Computed properties of Hg3Sn2Se2Te3 (C2/m)

Hg3Sn2Se2Te3 was derived from Pb3Sn2Se2Te3 (C2/m; itself made from PbTe by substitution) by replacing Pb by Cd, then replacing Cd by Hg.

PBEsol: plane-wave DFT (our DFT code), gave the structure
MACE-MPA-0: machine-learned potential, relaxed for itself

Computing times, on virtual CPUs of a shared AMD EPYC server
Method | k-points | One run
PBEsol (our DFT code) | 7×7×7 | 1.7 min on 2 CPUs
r2SCAN (VASP) | 7×7×7 | not given
HSE06 (our DFT code) | 4×4×4 | 2.2 min on 4 CPUs
MACE-MPA-0 | n/a | under 1 s on 1 CPU
One run is the wall time to compute the 10-atom cell from scratch, at fixed geometry with those k-points, plus any analysis of its bands, orbitals and charges, which differs between methods.

A machine-learned potential finds that this structure, once disturbed, distorts and gains at least 26 meV per atom. The density of states is a broadened average over interpolated bands, and can be 20% or more from the value at the Fermi level itself.

The crystal is monoclinic, C2/m (No. 12), with a = 14.020 Å, b = 4.263 Å, c = 10.330 Å, β = 120.4°. Its sites are Se 4i (0.3983, 0, 0.0954); Sn 4i (0.5950, 0, 0.3810); Te 2c (0, 0, 1/2), 4i (0.2035, 0, 0.2907); Hg 4i (0.8095, 0, 0.1845), 2a (0, 0, 0).

At 0 K, PBEsol finds no imaginary vibration at the zone centre, though MACE-MPA-0 finds it unstable against strain.

Property | PBEsol | MACE-MPA-0
Formation energy (eV/atom) | −0.187 | −0.183
Volume per atom (Å³) | 26.63 | 31.18
Bulk modulus (GPa) | 54 | n/a
Density of states at E_F (states/eV per atom) | 0.34 | n/a
Shear modulus (GPa) | 18 | n/a
Debye temperature from elasticity (K) | 164 | n/a
Highest phonon at Γ (cm⁻¹) | 135 | 154

It has no band gap in PBEsol.